Relaxed structures: Zn2SeS

Films of Zn2SeS with (100) faces were cut to different thicknesses. Each has the bulk's composition, and bare surfaces. Indices refer to the conventional cell of the ordered crystal (Pmn21). On the hexagonal axes of the simpler crystal in which Se and S aren't told apart, (100) is of the type {11-20}. The in-plane lattice was held at the bulk's, and all atoms relaxed.

The (100) surface of Zn2SeS (Pmn21), 3.9 Å film, relaxed in PBEsol (GPAW):
8
Lattice="6.721 0 0 0 6.3612 0 0 0 14.9377" pbc="T T F"
Se 3.944 0.91 6.233
S 6.129 4.096 6.444
Zn 5.879 6.228 7.133
Zn 4.245 3.078 7.155
Zn 0.842 3.047 7.805
Zn 2.476 6.259 7.782
S 0.592 0.916 8.494
Se 2.777 4.091 8.704

The (100) surface of Zn2SeS (Pmn21), 5.8 Å film, relaxed in PBEsol (GPAW):
12
Lattice="6.721 0 0 0 6.3612 0 0 0 16.8754" pbc="T T F"
Se 3.819 0.825 6.294
S 6.301 4.03 6.437
Zn 4.332 3.053 6.864
Zn 5.862 6.177 6.928
Zn 2.82 0.199 8.438
S 0.542 0.878 8.438
Zn 0.473 3.256 8.438
Se 2.803 4.074 8.438
Zn 5.862 6.177 9.947
Zn 4.332 3.053 10.012
S 6.301 4.03 10.438
Se 3.819 0.825 10.582

The (100) surface of Zn2SeS (Pmn21), 7.8 Å film, relaxed in PBEsol (GPAW):
16
Lattice="6.721 0 0 0 6.3612 0 0 0 18.8131" pbc="T T F"
Se 3.829 0.814 6.223
S 6.234 4.021 6.463
Zn 4.295 3.008 6.945
Zn 5.811 6.155 7.02
Zn 2.754 0.144 8.278
Zn 0.471 3.214 8.38
S 0.527 0.859 8.453
Se 2.78 4.051 8.486
Se 3.941 0.87 10.327
Zn 6.25 0.033 10.433
S 6.194 4.039 10.36
Zn 3.967 3.325 10.535
Zn 0.91 2.974 11.793
Zn 2.426 6.188 11.868
S 0.487 0.84 12.35
Se 2.892 3.994 12.59
